Relaxed structures: Ti4CN3

In Ti4CN3, every Ti atom was replaced by Zr or Hf. Each began in the structure of Ti4CN3, and the atoms and the lattice relaxed within its symmetry.

Ti4CN3 (Cmmm), relaxed in AM05 (VASP):
{"group": "Cmmm", "cell": {"a": 5.974, "b": 8.454, "c": 2.983}, "sites": [["C", "2a", 0, 0, 0], ["N", "2b", 0, 0.5, 0], ["N", "4f", 0.25, 0.25, 0.5], ["Ti", "4h", 0.2485, 0, 0.5], ["Ti", "4i", 0, 0.2478, 0]]}

Ti4CN3 (Cmmm), relaxed in vdW-DF3-opt2 (Quantum ESPRESSO):
{"group": "Cmmm", "cell": {"a": 6.008, "b": 8.504, "c": 3.001}, "sites": [["C", "2a", 0, 0, 0], ["N", "2b", 0, 0.5, 0], ["N", "4f", 0.25, 0.25, 0.5], ["Ti", "4h", 0.2484, 0, 0.5], ["Ti", "4i", 0, 0.2477, 0]]}

Ti4CN3 (Cmmm), relaxed in r2SCAN+SOC (our DFT code):
{"group": "Cmmm", "cell": {"a": 6.019, "b": 8.52, "c": 3.005}, "sites": [["C", "2a", 0, 0, 0], ["N", "2b", 0, 0.5, 0], ["N", "4f", 0.25, 0.25, 0.5], ["Ti", "4h", 0.2478, 0, 0.5], ["Ti", "4i", 0, 0.2471, 0]]}

Ti4CN3 (Cmmm), relaxed in HSE06 (our DFT code):
{"group": "Cmmm", "cell": {"a": 5.99, "b": 8.46, "c": 2.987}, "sites": [["C", "2a", 0, 0, 0], ["N", "2b", 0, 0.5, 0], ["N", "4f", 0.25, 0.25, 0.5], ["Ti", "4h", 0.2471, 0, 0.5], ["Ti", "4i", 0, 0.2472, 0]]}

Zr4CN3 (Cmmm), relaxed in AM05 (VASP):
{"group": "Cmmm", "cell": {"a": 6.477, "b": 9.162, "c": 3.239}, "sites": [["C", "2a", 0, 0, 0], ["N", "2b", 0, 0.5, 0], ["N", "4f", 0.25, 0.25, 0.5], ["Zr", "4h", 0.2482, 0, 0.5], ["Zr", "4i", 0, 0.2484, 0]]}

Zr4CN3 (Cmmm), relaxed in vdW-DF3-opt2 (Quantum ESPRESSO):
{"group": "Cmmm", "cell": {"a": 6.513, "b": 9.212, "c": 3.257}, "sites": [["C", "2a", 0, 0, 0], ["N", "2b", 0, 0.5, 0], ["N", "4f", 0.25, 0.25, 0.5], ["Zr", "4h", 0.248, 0, 0.5], ["Zr", "4i", 0, 0.2483, 0]]}

Zr4CN3 (Cmmm), relaxed in r2SCAN+SOC (our DFT code):
{"group": "Cmmm", "cell": {"a": 6.535, "b": 9.236, "c": 3.265}, "sites": [["C", "2a", 0, 0, 0], ["N", "2b", 0, 0.5, 0], ["N", "4f", 0.25, 0.25, 0.5], ["Zr", "4h", 0.2472, 0, 0.5], ["Zr", "4i", 0, 0.2477, 0]]}

Zr4CN3 (Cmmm), relaxed in HSE06 (our DFT code):
{"group": "Cmmm", "cell": {"a": 6.508, "b": 9.178, "c": 3.249}, "sites": [["C", "2a", 0, 0, 0], ["N", "2b", 0, 0.5, 0], ["N", "4f", 0.25, 0.25, 0.5], ["Zr", "4h", 0.2472, 0, 0.5], ["Zr", "4i", 0, 0.2481, 0]]}

Hf4CN3 (Cmmm), relaxed in r2SCAN (our DFT code):
{"group": "Cmmm", "cell": {"a": 6.448, "b": 9.109, "c": 3.221}, "sites": [["C", "2a", 0, 0, 0], ["Hf", "4h", 0.2458, 0, 0.5], ["Hf", "4i", 0, 0.2471, 0], ["N", "2b", 0, 0.5, 0], ["N", "4f", 0.25, 0.25, 0.5]]}

Hf4CN3 (Cmmm), relaxed in AM05 (VASP):
{"group": "Cmmm", "cell": {"a": 6.385, "b": 9.029, "c": 3.194}, "sites": [["C", "2a", 0, 0, 0], ["Hf", "4h", 0.2472, 0, 0.5], ["Hf", "4i", 0, 0.248, 0], ["N", "2b", 0, 0.5, 0], ["N", "4f", 0.25, 0.25, 0.5]]}

Hf4CN3 (Cmmm), relaxed in vdW-DF3-opt2 (Quantum ESPRESSO):
{"group": "Cmmm", "cell": {"a": 6.423, "b": 9.079, "c": 3.211}, "sites": [["C", "2a", 0, 0, 0], ["Hf", "4h", 0.2468, 0, 0.5], ["Hf", "4i", 0, 0.2478, 0], ["N", "2b", 0, 0.5, 0], ["N", "4f", 0.25, 0.25, 0.5]]}

Hf4CN3 (Cmmm), relaxed in r2SCAN+SOC (our DFT code):
{"group": "Cmmm", "cell": {"a": 6.442, "b": 9.102, "c": 3.218}, "sites": [["C", "2a", 0, 0, 0], ["Hf", "4h", 0.2458, 0, 0.5], ["Hf", "4i", 0, 0.2471, 0], ["N", "2b", 0, 0.5, 0], ["N", "4f", 0.25, 0.25, 0.5]]}

Hf4CN3 (Cmmm), relaxed in HSE06 (our DFT code):
{"group": "Cmmm", "cell": {"a": 6.446, "b": 9.096, "c": 3.219}, "sites": [["C", "2a", 0, 0, 0], ["Hf", "4h", 0.246, 0, 0.5], ["Hf", "4i", 0, 0.2475, 0], ["N", "2b", 0, 0.5, 0], ["N", "4f", 0.25, 0.25, 0.5]]}

Hf4CN3 (Cmmm), held on the lattice of Ti4CN3, relaxed in AM05 (VASP):
{"group": "Cmmm", "cell": {"a": 5.974, "b": 8.454, "c": 2.983}, "sites": [["C", "2a", 0, 0, 0], ["Hf", "4h", 0.2495, 0, 0.5], ["Hf", "4i", 0, 0.2494, 0], ["N", "2b", 0, 0.5, 0], ["N", "4f", 0.25, 0.25, 0.5]]}

Hf4CN3 (Cmmm), held on the lattice of Ti4CN3, relaxed in vdW-DF3-opt2 (Quantum ESPRESSO):
{"group": "Cmmm", "cell": {"a": 6.008, "b": 8.505, "c": 3.001}, "sites": [["C", "2a", 0, 0, 0], ["Hf", "4h", 0.2492, 0, 0.5], ["Hf", "4i", 0, 0.2492, 0], ["N", "2b", 0, 0.5, 0], ["N", "4f", 0.25, 0.25, 0.5]]}

Hf4CN3 (Cmmm), held on the lattice of Ti4CN3, relaxed in r2SCAN+SOC (our DFT code):
{"group": "Cmmm", "cell": {"a": 6.019, "b": 8.52, "c": 3.005}, "sites": [["C", "2a", 0, 0, 0], ["Hf", "4h", 0.2485, 0, 0.5], ["Hf", "4i", 0, 0.2488, 0], ["N", "2b", 0, 0.5, 0], ["N", "4f", 0.25, 0.25, 0.5]]}

Hf4CN3 (Cmmm), held on the lattice of Ti4CN3, relaxed in HSE06 (our DFT code):
{"group": "Cmmm", "cell": {"a": 5.99, "b": 8.461, "c": 2.987}, "sites": [["C", "2a", 0, 0, 0], ["Hf", "4h", 0.2487, 0, 0.5], ["Hf", "4i", 0, 0.2491, 0], ["N", "2b", 0, 0.5, 0], ["N", "4f", 0.25, 0.25, 0.5]]}
